Relaxed structures: LaYPS

In LaYPS, one S atom in 7 was replaced by Cl, Se or Te. All runs used one cell of 28 atoms, in which the atoms and the lattice relaxed.

Cl substituting for S in LaYPS (R3m), 1 in 7, relaxed in r2SCAN:
{"group": "R3", "cell": {"a": 10.807, "c": 20.256}, "sites": [["Cl", "3a", 0, 0, 0.5266], ["La", "3a", 0, 0, 0.2859], ["La", "9b", 0.0477, 0.2374, 0.9524], ["La", "9b", 0.1383, 0.7156, 0.2882], ["P", "3a", 0, 0, 0.0389], ["P", "9b", 0.05, 0.2376, 0.7043], ["P", "9b", 0.1448, 0.7148, 0.04], ["S", "9b", 0.0475, 0.2392, 0.1943], ["S", "9b", 0.1424, 0.7153, 0.5274], ["Y", "3a", 0, 0, 0.7809], ["Y", "9b", 0.0492, 0.2484, 0.4445], ["Y", "9b", 0.1426, 0.7136, 0.7807]]}

Cl substituting for S in LaYPS (R3m), 1 in 7, relaxed in PBEsol:
{"group": "R3", "cell": {"a": 10.67, "c": 19.918}, "sites": [["Cl", "3a", 0, 0, 0.5264], ["La", "3a", 0, 0, 0.285], ["La", "9b", 0.0477, 0.2374, 0.9517], ["La", "9b", 0.1388, 0.7156, 0.2871], ["P", "3a", 0, 0, 0.0387], ["P", "9b", 0.0499, 0.2376, 0.7042], ["P", "9b", 0.1447, 0.7147, 0.0397], ["S", "9b", 0.0475, 0.2389, 0.1945], ["S", "9b", 0.1423, 0.7151, 0.5276], ["Y", "3a", 0, 0, 0.7819], ["Y", "9b", 0.0491, 0.2477, 0.4457], ["Y", "9b", 0.1427, 0.7137, 0.7815]]}

Se substituting for S in LaYPS (R3m), 1 in 7, relaxed in r2SCAN:
{"group": "R3", "cell": {"a": 10.837, "c": 20.261}, "sites": [["La", "3a", 0, 0, 0.714], ["La", "9b", 0.0489, 0.8066, 0.3798], ["La", "9b", 0.1427, 0.429, 0.7142], ["P", "3a", 0, 0, 0.9614], ["P", "9b", 0.0491, 0.8109, 0.6276], ["P", "9b", 0.1446, 0.4288, 0.9618], ["S", "9b", 0.0469, 0.8094, 0.1392], ["S", "9b", 0.1426, 0.4293, 0.4726], ["Se", "3a", 0, 0, 0.4722], ["Y", "3a", 0, 0, 0.2193], ["Y", "9b", 0.0469, 0.8095, 0.886], ["Y", "9b", 0.1394, 0.4237, 0.2205]]}

Se substituting for S in LaYPS (R3m), 1 in 7, relaxed in PBEsol:
{"group": "R3", "cell": {"a": 10.699, "c": 19.944}, "sites": [["La", "3a", 0, 0, 0.7147], ["La", "9b", 0.0491, 0.8065, 0.3805], ["La", "9b", 0.1427, 0.429, 0.7149], ["P", "3a", 0, 0, 0.9617], ["P", "9b", 0.0492, 0.8112, 0.6277], ["P", "9b", 0.1449, 0.4288, 0.9621], ["S", "9b", 0.0468, 0.8093, 0.139], ["S", "9b", 0.1425, 0.4293, 0.4724], ["Se", "3a", 0, 0, 0.4722], ["Y", "3a", 0, 0, 0.2186], ["Y", "9b", 0.0469, 0.8094, 0.8852], ["Y", "9b", 0.1391, 0.4232, 0.2197]]}

Te substituting for S in LaYPS (R3m), 1 in 7, relaxed in r2SCAN:
{"group": "R3", "cell": {"a": 10.885, "c": 20.393}, "sites": [["La", "3a", 0, 0, 0.2866], ["La", "9b", 0.0458, 0.2371, 0.9525], ["La", "9b", 0.1351, 0.718, 0.2887], ["P", "3a", 0, 0, 0.0384], ["P", "9b", 0.0522, 0.2377, 0.7041], ["P", "9b", 0.1468, 0.7185, 0.0398], ["S", "9b", 0.0446, 0.2356, 0.194], ["S", "9b", 0.1427, 0.712, 0.5275], ["Te", "3a", 0, 0, 0.5278], ["Y", "3a", 0, 0, 0.7803], ["Y", "9b", 0.0513, 0.2513, 0.4445], ["Y", "9b", 0.1425, 0.7122, 0.7805]]}

Te substituting for S in LaYPS (R3m), 1 in 7, relaxed in PBEsol:
{"group": "R3", "cell": {"a": 10.747, "c": 20.063}, "sites": [["La", "3a", 0, 0, 0.4284], ["La", "9b", 0.0518, 0.8017, 0.093], ["La", "9b", 0.1421, 0.4296, 0.4292], ["P", "3a", 0, 0, 0.6761], ["P", "9b", 0.0521, 0.8141, 0.3411], ["P", "9b", 0.1484, 0.4292, 0.6773], ["S", "9b", 0.0452, 0.8091, 0.8532], ["S", "9b", 0.1422, 0.431, 0.1868], ["Te", "3a", 0, 0, 0.1867], ["Y", "3a", 0, 0, 0.9331], ["Y", "9b", 0.0455, 0.8091, 0.5996], ["Y", "9b", 0.1326, 0.4141, 0.9357]]}
